Relaxed structures from a DFT study of Zr on As's site in As2Se3 (C2/m)

They can include metastable forms and reference structures, such as a clean host or a free molecule. Learned potentials proposed many of the starting structures, and made any amorphous part.

A periodic cell (As19Se30Zr, charge -1), relaxed in r2SCAN+rVV10:
50
Lattice="-0.8078 0 9.4708 6.8407 -9.333 0.0162 6.8407 9.333 0.0162" pbc="T T T"
Se 5.158 -1.879 0.23
Se 5.019 -5.634 0.294
Se 5.073 1.838 0.33
Se 5.042 5.648 0.281
Se 11.857 0.075 0.443
As 2.722 1.837 1.112
As 9.468 3.677 1.259
As 9.565 -3.753 1.406
As 9.569 -0.036 1.369
As 2.922 -2.008 1.553
Se 7.117 -3.725 2.641
Se 7.001 -0.008 2.749
Se 6.973 3.753 2.721
Se 7.138 7.449 2.789
Se 7.063 -7.478 2.869
Se 3.707 -3.694 3.22
Se 10.274 -1.855 3.216
Se 3.469 3.786 3.192
Se 3.504 0.01 3.324
Se 10.213 1.873 3.328
As 8 -1.876 4.046
As 8.102 -5.586 4.105
As 7.961 1.884 4.088
As 1.251 0.015 4.174
As 7.646 5.591 4.308
As 4.487 -2.088 4.98
As 5.265 5.638 5.208
As 4.711 -5.714 5.413
As 11.602 -0.019 5.429
As 4.813 1.91 5.411
Se 2.462 -1.879 6.317
Se 9.372 -0.018 6.324
Se 2.533 1.92 6.27
Se 9.358 3.7 6.387
Se 9.243 -3.649 6.531
Se 5.68 -3.776 6.552
Se 5.734 0.098 6.691
Se 5.821 3.824 6.748
Se 5.744 -7.54 6.831
Se 5.81 7.491 6.753
As 3.416 -3.799 8.147
As 10.08 -1.911 8.101
Zr 3.436 0.056 8.086
As 3.3 4.025 8.056
As 10.227 1.803 8.259
Se 7.851 -5.601 9.225
Se 7.843 -1.797 9.242
Se 1.052 -0.016 9.194
Se 7.827 1.893 9.237
Se 7.922 5.62 9.292

A periodic cell (As39Se60Zr, charge -1), relaxed in r2SCAN+rVV10:
100
Lattice="-13.6814 0 -0.0324 -6.0329 9.333 -9.487 -6.0329 -9.333 -9.487" pbc="T T T"
Se -13.904 0.049 -18.645
As -16.216 -0.015 -17.697
Se -11.834 -1.861 -16.284
Se -11.851 1.874 -16.268
Se -18.706 0.004 -16.222
Se -22.283 0.009 -15.852
Se -15.452 -1.862 -15.838
Se -15.449 1.849 -15.768
As -10.845 -3.735 -14.89
As -17.693 -1.867 -14.892
As -10.847 0.003 -14.917
As -10.839 3.756 -14.933
As -17.669 1.86 -14.848
As -21.025 -1.929 -13.747
As -20.997 1.931 -13.738
As -14.078 -3.722 -13.615
As -14.079 -0.015 -13.594
As -14.136 3.65 -13.646
Se -9.558 -5.599 -12.69
Se -16.314 -3.706 -12.655
Se -9.516 -1.843 -12.667
Se -16.326 -0.014 -12.675
Se -9.515 1.876 -12.716
Se -16.363 3.699 -12.671
Se -9.689 5.639 -12.525
Se -19.966 -3.745 -12.369
Se -13.196 5.571 -12.417
Se -20.009 0.026 -12.34
Se -19.947 3.762 -12.324
Se -13.08 -5.534 -12.238
Se -13.065 -1.859 -12.232
Se -13.096 1.834 -12.228
As -8.832 3.955 -10.977
As -15.529 5.597 -10.917
As -8.869 7.405 -10.939
As -8.692 -7.501 -10.778
As -15.525 -5.583 -10.834
As -8.701 -3.775 -10.772
As -15.525 -1.883 -10.805
Zr -8.686 0.048 -10.828
As -15.562 1.865 -10.827
Se -17.881 -5.597 -9.87
Se -17.873 -1.877 -9.862
Se -17.904 1.894 -9.855
Se -17.9 5.615 -9.879
Se -11.082 -7.399 -9.752
Se -11.06 0.006 -9.808
Se -11.102 3.722 -9.798
Se -11.129 7.52 -9.788
Se -10.997 -3.72 -9.703
Se -7.748 -1.903 -9.263
Se -14.663 7.479 -9.268
Se -14.673 -7.48 -9.221
Se -7.826 -5.631 -9.231
Se -14.645 -3.725 -9.201
Se -7.819 1.856 -9.189
Se -14.69 3.742 -9.217
Se -7.913 5.637 -9.239
Se -14.697 0.014 -9.148
As -10.179 1.859 -8.355
As -17.01 -7.488 -8.279
As -17.027 3.746 -8.272
As -17.023 7.505 -8.32
As -10.186 -5.645 -8.167
As -17.016 -3.73 -8.226
As -17.007 -0.007 -8.207
As -10.197 5.607 -8.16
As -9.998 -2.006 -7.929
Se -5.754 -3.735 -6.851
Se -12.675 -5.612 -6.754
Se -5.85 -0.002 -6.768
Se -5.818 3.766 -6.78
Se -12.68 5.61 -6.752
Se -12.602 -1.867 -6.746
Se -12.649 1.865 -6.701
Se -16.257 -1.851 -6.385
Se -16.28 1.865 -6.357
Se -16.236 -5.59 -6.348
Se -9.192 -3.696 -6.302
Se -9.424 3.784 -6.319
Se -16.229 5.608 -6.3
Se -9.368 0.028 -6.223
As -4.817 -1.85 -5.432
As -4.837 1.886 -5.403
As -11.633 3.741 -5.377
As -11.618 0.022 -5.335
As -12.098 -3.733 -5.203
As -8.322 -2.022 -4.463
As -14.494 -3.696 -4.347
As -14.975 -0.008 -4.169
As -15.004 3.724 -4.206
As -8.013 1.87 -4.108
Se -10.384 -1.893 -3.215
Se -3.545 -0.009 -3.226
Se -10.287 1.905 -3.214
Se -13.928 -1.84 -2.79
Se -7.103 0.079 -2.753
Se -13.987 1.839 -2.772
As -9.401 -0.009 -1.438
Se -11.871 0.001 -0.365

A periodic cell (As19Se30Zr, charge +1), relaxed in HSE06:
50
Lattice="-0.8078 0 9.4708 6.8407 -9.333 0.0162 6.8407 9.333 0.0162" pbc="T T T"
Se 5.006 -5.638 0.308
Se 5.1 -1.892 0.305
Se 5.101 1.894 0.3
Se 5.011 5.638 0.303
Se 11.832 0 0.355
As 9.546 -3.683 1.318
As 2.809 -1.885 1.328
As 9.55 0.002 1.335
As 2.809 1.886 1.327
As 9.542 3.685 1.32
Se 7.144 -7.458 2.741
Se 7.061 -3.756 2.683
Se 7.027 -0.002 2.683
Se 7.053 3.754 2.68
Se 7.139 7.457 2.741
Se 10.226 -1.857 3.235
Se 3.482 -0.004 3.247
Se 10.221 1.855 3.232
Se 3.449 -3.75 3.261
Se 3.454 3.745 3.265
As 7.975 -1.872 4.023
As 7.969 1.869 4.019
As 8.051 -5.597 4.102
As 1.24 -0.002 4.07
As 8.046 5.594 4.098
As 4.718 -1.939 5.34
As 4.718 1.938 5.337
As 4.797 -5.631 5.41
As 11.666 0.001 5.445
As 4.794 5.631 5.405
Se 2.528 -1.876 6.33
Se 9.44 0.001 6.333
Se 2.529 1.873 6.328
Se 9.43 -3.71 6.362
Se 9.432 3.711 6.365
Se 5.781 -3.745 6.684
Se 5.71 -0.003 6.665
Se 5.778 3.744 6.682
Se 5.783 -7.48 6.774
Se 5.781 7.481 6.771
Zr 3.4 -0.002 8.099
As 3.366 -3.849 8.191
As 10.188 -1.824 8.176
As 10.188 1.823 8.178
As 3.37 3.846 8.19
Se 7.934 -5.607 9.227
Se 7.889 -1.872 9.202
Se 7.888 1.865 9.201
Se 7.933 5.604 9.223
Se 1.079 -0.001 9.283

A periodic cell (As19Se30Zr, charge -1), relaxed in HSE06:
50
Lattice="-0.8078 0 9.4708 6.8407 -9.333 0.0162 6.8407 9.333 0.0162" pbc="T T T"
Se 5.08 -1.88 0.215
Se 5.075 1.877 0.231
Se 4.969 -5.64 0.256
Se 11.813 0.056 0.325
Se 5.006 5.615 0.301
As 2.77 1.923 1.226
As 9.529 3.696 1.197
As 2.805 -1.889 1.409
As 9.629 -3.53 1.48
As 9.611 -0.101 1.506
Se 6.979 -3.771 2.692
Se 6.962 0.017 2.714
Se 7.187 -7.46 2.828
Se 7.068 3.75 2.787
Se 7.264 7.46 2.794
Se 10.376 -1.83 3.055
Se 3.545 -3.752 3.24
Se 3.601 0 3.242
Se 10.237 1.807 3.287
Se 3.48 3.819 3.332
As 8.067 -5.563 4.132
As 1.386 -0.004 4.128
As 7.987 1.858 4.071
As 7.294 -1.893 4.201
As 8.178 5.587 4.185
As 4.935 -1.91 5.083
As 4.705 1.964 5.31
As 4.771 -5.631 5.364
As 4.692 5.637 5.434
As 11.551 0.012 5.462
Se 2.499 1.882 6.259
Se 9.397 3.728 6.256
Se 9.339 -3.69 6.426
Se 9.341 -0.027 6.389
Se 2.308 -1.834 6.486
Se 5.748 -3.73 6.62
Se 5.651 0.001 6.616
Se 5.751 -7.486 6.723
Se 5.753 3.785 6.653
Se 5.704 7.498 6.772
Zr 3.284 -0.034 8.044
As 3.276 -3.648 8.053
As 10.127 -1.8 8.172
As 10.125 1.848 8.23
As 3.302 3.875 8.233
Se 7.844 1.975 9.14
Se 7.888 -5.697 9.183
Se 7.871 -1.871 9.265
Se 7.892 5.64 9.276
Se 1.034 0.032 9.375

A periodic cell (As19Se30Zr, charge +1), relaxed in DD-RSH-CAM:
50
Lattice="-0.8078 0 9.4708 6.8407 -9.333 0.0162 6.8407 9.333 0.0162" pbc="T T T"
Se 5.013 -5.639 0.304
Se 5.106 -1.891 0.304
Se 5.107 1.894 0.299
Se 5.017 5.638 0.298
Se 11.838 0 0.351
As 9.542 -3.685 1.318
As 2.803 -1.885 1.333
As 9.546 0.001 1.336
As 2.803 1.886 1.332
As 9.538 3.687 1.32
Se 7.152 -7.458 2.746
Se 7.062 -3.756 2.68
Se 7.032 -0.002 2.681
Se 7.055 3.754 2.678
Se 7.148 7.457 2.746
Se 10.231 -1.858 3.241
Se 10.227 1.858 3.237
Se 3.458 -3.752 3.265
Se 3.49 -0.004 3.254
Se 3.463 3.747 3.27
As 7.975 -1.872 4.032
As 7.97 1.87 4.028
As 8.055 -5.594 4.115
As 1.243 -0.002 4.087
As 8.049 5.592 4.112
As 4.713 -1.938 5.327
As 4.712 1.937 5.324
As 4.794 -5.63 5.398
As 11.663 0.001 5.433
As 4.79 5.63 5.393
Se 2.519 -1.875 6.327
Se 9.435 0.001 6.325
Se 2.519 1.872 6.325
Se 9.423 -3.708 6.356
Se 9.425 3.709 6.359
Se 5.773 -3.744 6.686
Se 5.711 -0.003 6.657
Se 5.77 3.742 6.684
Se 5.779 -7.48 6.775
Se 5.777 7.481 6.771
Zr 3.406 -0.002 8.099
As 3.371 -3.843 8.187
As 10.193 -1.825 8.173
As 10.192 1.824 8.176
As 3.375 3.84 8.186
Se 7.928 -5.611 9.23
Se 7.883 -1.871 9.204
Se 7.882 1.863 9.203
Se 7.926 5.607 9.225
Se 1.081 -0.001 9.287

A periodic cell (As19Se30Zr, charge -1), relaxed in DD-RSH-CAM:
50
Lattice="-0.8078 0 9.4708 6.8407 -9.333 0.0162 6.8407 9.333 0.0162" pbc="T T T"
Se 5.081 -1.886 0.233
Se 5.086 1.884 0.239
Se 4.971 -5.622 0.251
Se 11.822 0.049 0.321
Se 5.019 5.625 0.298
As 2.771 1.921 1.25
As 9.52 3.692 1.211
As 2.793 -1.89 1.414
As 9.624 -3.531 1.485
As 9.602 -0.111 1.501
Se 6.98 -3.763 2.672
Se 6.964 0.011 2.702
Se 7.197 -7.461 2.826
Se 7.077 3.754 2.78
Se 7.261 7.461 2.814
Se 10.377 -1.829 3.073
Se 3.546 -3.751 3.24
Se 3.604 0.003 3.247
Se 10.241 1.808 3.279
Se 3.483 3.821 3.317
As 8.066 -5.56 4.132
As 7.989 1.863 4.073
As 7.314 -1.894 4.203
As 1.391 -0.008 4.155
As 8.183 5.593 4.204
As 4.914 -1.905 5.063
As 4.767 -5.633 5.35
As 4.706 1.957 5.304
As 11.553 0.012 5.44
As 4.696 5.635 5.413
Se 2.493 1.89 6.257
Se 9.391 3.733 6.26
Se 9.339 -3.69 6.417
Se 9.339 -0.019 6.38
Se 2.299 -1.826 6.474
Se 5.734 -3.724 6.612
Se 5.642 -0.004 6.608
Se 5.738 -7.483 6.73
Se 5.742 3.779 6.664
Se 5.7 7.497 6.766
Zr 3.292 -0.034 8.04
As 3.292 -3.664 8.065
As 10.144 -1.808 8.173
As 10.123 1.839 8.22
As 3.311 3.872 8.232
Se 7.886 -5.686 9.205
Se 7.834 1.958 9.151
Se 7.875 -1.87 9.261
Se 7.89 5.637 9.276
Se 1.018 0.027 9.378
